TiAlN2 (P4/mmm)

TiAlN2 was built from ScAlN2 (P4/mmm; itself made from ScN by substitution) by replacing Sc by Ti.

PBEsol: plane-wave DFT (VASP), gave the structure
MACE-MPA-0: machine-learned potential, relaxed for itself

Computing times, on virtual CPUs of a shared server
Method | k-points | One run
PBEsol (VASP) | 13×13×9 | 31 s on 1 CPU
MACE-MPA-0 | n/a | under 1 s on 1 CPU
One run is the wall time to compute the 4-atom cell from scratch, at fixed geometry with those k-points, plus any analysis of its bands, orbitals and charges, which differs between methods.

The density of states is a broadened average over interpolated bands, and can be 20% or more from the value at the Fermi level itself. The Fermi velocity is from interpolated bands, which at times puts it 10 to 20% too low.

The crystal is tetragonal (P4/mmm). Its primitive cell in POSCAR format:
TiAlN2
1.0
2.9195 0 0
0 2.9195 0
0 0 4.1883
N Al Ti
2 1 1
Direct
0 0 0.5
0.5 0.5 0
0 0 0
0.5 0.5 0.5

Property | PBEsol | MACE-MPA-0
Formation energy (eV/atom) | −1.519 | −1.338
Volume per atom (Å³) | 8.92 | 9.16
Bulk modulus (GPa) | 274 | 236
Density of states at E_F (states/eV per atom) | 0.25 | n/a
Shear modulus (GPa) | 198 | 143
Debye temperature from elasticity (K) | 1020 | 874
Highest phonon at Γ (cm⁻¹) | 602 | 497
Mean Fermi velocity (10⁵ m/s) | 6.7 | n/a

It has no band gap in PBEsol, and the states at the Fermi level are mainly Ti d.

A sample of this composition has been made, with a cell that fits Fm-3m (Rafaja et al., 2011).

At 0 K, PBEsol finds no imaginary vibration at the zone centre.